Ti3Mo2Pt (P4/mmm)

Ti3Mo2Pt was derived from Ti3Mo2Cu (P4/mmm) by replacing Cu by Pt.

Method
We optimised the atoms and lattice with plane-wave r2SCAN in our DFT code, keeping the symmetry. For comparison we relaxed it with the hybrid HSE06 (our DFT code), PBEsol (our DFT code) and the machine-learned potential PET-OMat-S.

Computing times, on virtual CPUs of a shared AMD EPYC server
Method | k-points | One run
r2SCAN (our DFT code) | 11×11×4 | 29 s on 1 CPU
r2SCAN (GPAW) | 11×11×4 | not given
PBEsol (our DFT code) | 11×11×4 | 25 s on 1 CPU
r2SCAN (our DFT code, second run) | 11×11×4 | 23 s on 1 CPU
HSE06 (our DFT code) | 9×9×3 | 38 s on 2 CPUs
PET-OMat-S | n/a | under 1 s on 1 CPU
One run is the wall time to compute the 6-atom cell from scratch, at fixed geometry with those k-points, plus any analysis of its bands, orbitals and charges, which differs between methods.

HSE06 tends to make a metal's bands too wide and its moments too large, so a GGA is often nearer to measurement. The density of states is a broadened average over interpolated bands, and can be 20% or more from the value at the Fermi level itself.

Properties
Property | r2SCAN | HSE06 | PBEsol | PET-OMat-S
Formation energy (eV/atom) | −0.442 | −0.423 | −0.429 | −0.412
Volume per atom (Å³) | 15.65 | 15.51 | 15.29 | 15.78
Bulk modulus (GPa) | n/a | n/a | 197 | 175
Density of states at E_F (states/eV per atom) | 0.96 | 0.81 | 0.98 | n/a
Highest phonon at Γ (cm⁻¹) | 300 | 300 | 298 | 273

It has no band gap in r2SCAN, and the states at the Fermi level are mainly Ti d and Mo d. It has none in HSE06 either.

Stability
At 0 K, r2SCAN finds no imaginary vibration at the zone centre, though HSE06 finds almost no stiffness against one strain.

Structure
The crystal is tetragonal (P4/mmm). Its primitive cell in POSCAR format:
Ti3Mo2Pt
1.0
3.1757 0 0
0 3.1757 0
0 0 9.3108
Ti Pt Mo
3 1 2
Direct
0 0 0
0 0 0.3299
0 0 0.6701
0.5 0.5 0.5
0.5 0.5 0.1685
0.5 0.5 0.8315